ScV2SbO6 (R3)

The starting structure is that of ScSbNi2O6 (R3), with Ni replaced by V.

VASP relaxed the atoms and the lattice in PBE+U, with PBE PAW potentials (O, Sc_sv, V_pv, Sb), a 520 eV cutoff, Gaussian smearing of 0.05 eV, U = 3.25 eV on V d and 4×4×3 k-points along the computed cell's own vectors. r2SCAN was run once at that geometry, with no U, from the same starting spins. The spins are collinear and spin–orbit coupling is left out, so no moment has an orbital part. An atom's moment is the part within a sphere round it, so the atoms' moments needn't add up to the cell's. In a test, such moments on V to Ni lay typically 0.2 to 0.4 μB from measured ordered moments. In a test, a search of spin orders like the one below ended with antiparallel spins for three in four known antiferromagnets, and with parallel ones for seven in eight ferromagnets.

Computing times, on virtual CPUs of a shared Intel Xeon server
Method | k-points | Work | Runs | Total CPU time
PBE+U (VASP) | 4×4×3 | 1 cell of 20 atoms, relaxed | 9 | 2 h
r2SCAN (VASP) | 4×4×3 | 1 cell of 20 atoms, fixed geometry | 1 | 49 min
A total includes any relaxation, mostly from another method's geometry, and further runs for band edges, spin states, other properties or references, whose cells and meshes can differ.

The PBE+U formation energy is against the pure elements, each relaxed by the same method but with no U on V. It includes the fitted corrections of Wang et al. (2021) that the Materials Project uses: −0.687 eV for each O and −1.700 eV for each V. In a test on known compounds, such values lay typically 0.05 eV per atom from measured enthalpies, and over 0.18 in one case of ten. It doesn't show whether the crystal is stable against other compounds.

The crystal is trigonal (R3). Its 20-atom cell in fractional coordinates:
a, b, c = 5.36, 5.698, 7.822 Å; α, β, γ = 85.19°, 90°, 90°
O 0.6372 0.8217 0.4232
O 0.169 0.0154 0.2295
O 0.1937 0.6527 0.5922
O 0.2932 0.1671 0.5923
O 0.8446 0.0293 0.7302
O 0.8622 0.3225 0.4369
O 0.1372 0.3217 0.9232
O 0.669 0.5154 0.7295
O 0.6937 0.1527 0.0922
O 0.7932 0.6671 0.0923
O 0.3446 0.5293 0.2302
O 0.3622 0.8225 0.9369
Sc 0 0.3773 0.1887
Sc 0.5 0.8773 0.6887
V 0 0.9593 0.4796
V 0 0.9666 0.9833
V 0.5 0.4593 0.9796
V 0.5 0.4666 0.4833
Sb 0 0.365 0.6825
Sb 0.5 0.865 0.1825

Spin moments in μB, in the same order of atoms:
PBE+U: −0.03 0.00 −0.02 −0.02 0.00 −0.02 0.03 0.00 0.02 0.02 0.00 0.02 −0.01 0.01 2.62 −2.60 −2.62 2.60 0.01 −0.01
r2SCAN: −0.03 0.00 −0.01 −0.02 0.00 −0.01 0.03 0.00 0.01 0.02 0.00 0.01 −0.02 0.02 2.51 −2.49 −2.51 2.49 0.02 −0.02

Net spin moment of the 20-atom cell: PBE+U gives 0.00 μB, r2SCAN gives 0.00 μB
Formation energy: PBE+U gives −2.537 eV/atom
Volume: PBE+U gives 11.90 Å³ per atom

In PBE+U the state given has antiparallel spins that cancel, and a gap at the computed k-points. Its spins started with sizes of 3 μB on V. The cell was doubled to hold this order. The crystal was first relaxed from a start with parallel spins, and two other patterns of signs were then tried at that geometry. The lower lay 14 meV per atom of V below the first state, so it was relaxed in its turn and is the one given. The first had parallel spins, with a net moment of 12.00 μB for this cell. An order that wasn't tried may lie lower. The relaxation kept the symmetry of the atoms and their starting spins. Any distortions of under 0.02 Å were then averaged out.